Relaxed structures: CuInO2

Hydrostatic pressure was applied to CuInO2. The atoms and the lattice relaxed at each pressure.

CuInO2 (R-3m), relaxed in LDA (SIESTA):
{"group": "R-3m", "cell": {"a": 3.274, "c": 17.173}, "sites": [["Cu", "3a", 0, 0, 0], ["In", "3b", 0, 0, 0.5], ["O", "6c", 0, 0, 0.1052]]}

CuInO2 (R-3m), at 1.5 GPa, relaxed in PBEsol (Quantum ESPRESSO):
{"group": "R-3m", "cell": {"a": 3.28, "c": 17.256}, "sites": [["Cu", "3a", 0, 0, 0], ["In", "3b", 0, 0, 0.5], ["O", "6c", 0, 0, 0.1054]]}

CuInO2 (R-3m), at 1.5 GPa, relaxed in PBE (VASP):
{"group": "R-3m", "cell": {"a": 3.341, "c": 17.498}, "sites": [["Cu", "3a", 0, 0, 0], ["In", "3b", 0, 0, 0.5], ["O", "6c", 0, 0, 0.1055]]}

CuInO2 (R-3m), at 1.5 GPa, relaxed in LDA (SIESTA):
{"group": "R-3m", "cell": {"a": 3.257, "c": 17.161}, "sites": [["Cu", "3a", 0, 0, 0], ["In", "3b", 0, 0, 0.5], ["O", "6c", 0, 0, 0.1051]]}

CuInO2 (R-3m), at 3 GPa, relaxed in PBEsol (Quantum ESPRESSO):
{"group": "R-3m", "cell": {"a": 3.262, "c": 17.244}, "sites": [["Cu", "3a", 0, 0, 0], ["In", "3b", 0, 0, 0.5], ["O", "6c", 0, 0, 0.1052]]}

CuInO2 (R-3m), at 3 GPa, relaxed in PBE (VASP):
{"group": "R-3m", "cell": {"a": 3.322, "c": 17.479}, "sites": [["Cu", "3a", 0, 0, 0], ["In", "3b", 0, 0, 0.5], ["O", "6c", 0, 0, 0.1054]]}

CuInO2 (R-3m), at 3 GPa, relaxed in LDA (SIESTA):
{"group": "R-3m", "cell": {"a": 3.241, "c": 17.15}, "sites": [["Cu", "3a", 0, 0, 0], ["In", "3b", 0, 0, 0.5], ["O", "6c", 0, 0, 0.1049]]}

CuInO2 (R-3m), at 6 GPa, relaxed in PBEsol (Quantum ESPRESSO):
{"group": "R-3m", "cell": {"a": 3.23, "c": 17.222}, "sites": [["Cu", "3a", 0, 0, 0], ["In", "3b", 0, 0, 0.5], ["O", "6c", 0, 0, 0.1049]]}

CuInO2 (R-3m), at 6 GPa, relaxed in PBE (VASP):
{"group": "R-3m", "cell": {"a": 3.288, "c": 17.445}, "sites": [["Cu", "3a", 0, 0, 0], ["In", "3b", 0, 0, 0.5], ["O", "6c", 0, 0, 0.1051]]}

CuInO2 (R-3m), at 6 GPa, relaxed in LDA (SIESTA):
{"group": "R-3m", "cell": {"a": 3.211, "c": 17.134}, "sites": [["Cu", "3a", 0, 0, 0], ["In", "3b", 0, 0, 0.5], ["O", "6c", 0, 0, 0.1046]]}
